Cubic TaPtSi from first principles

TaPtSi was built from TaNiSi (F-43m; itself made from CoSi2 by substitution) by replacing Ni by Pt.

We optimised the atoms and lattice with plane-wave PBEsol in VASP, keeping the symmetry. For comparison we relaxed it with the machine-learned potential MACE-MPA-0.

Computing times, on virtual CPUs of a shared server
Method | k-points | One run
PBEsol (VASP) | 12×12×12 | not given
MS2 (GPAW) | 12×12×12 | 2 min on 2 CPUs
MACE-MPA-0 | n/a | 1.7 s on 1 CPU
One run is the wall time to compute the 3-atom cell from scratch, at fixed geometry with those k-points, plus any analysis of its bands, orbitals and charges, which differs between methods.

The density of states is a broadened average over interpolated bands, and can be 20% or more from the value at the Fermi level itself. PBEsol: This metal's shear constants change too much with the k-mesh or smearing to give. The Fermi velocity is from interpolated bands, which at times puts it 10 to 20% too low.

Property | PBEsol | MACE-MPA-0
Formation energy (eV/atom) | −0.339 | −0.385
Volume per atom (Å³) | 17.53 | 17.62
Bulk modulus (GPa) | 203 | 249
Density of states at E_F (states/eV per atom) | 1.16 | n/a
Highest phonon at Γ (cm⁻¹) | 246 | 236
Mean Fermi velocity (10⁵ m/s) | 2.7 | n/a

It has no band gap in PBEsol, and the states at the Fermi level are mainly Ta d and Pt d.

A sample of this composition has been made, with a cell that fits Pnma (Ackerbauer, 2009).

At 0 K, PBEsol finds no imaginary vibration at the zone centre.

The crystal is cubic (F-43m). Its primitive cell in fractional coordinates:
a, b, c = 4.205, 4.205, 4.205 Å; α, β, γ = 60°, 60°, 60°
Si 0.25 0.25 0.25
Pt 0 0 0
Ta 0.75 0.75 0.75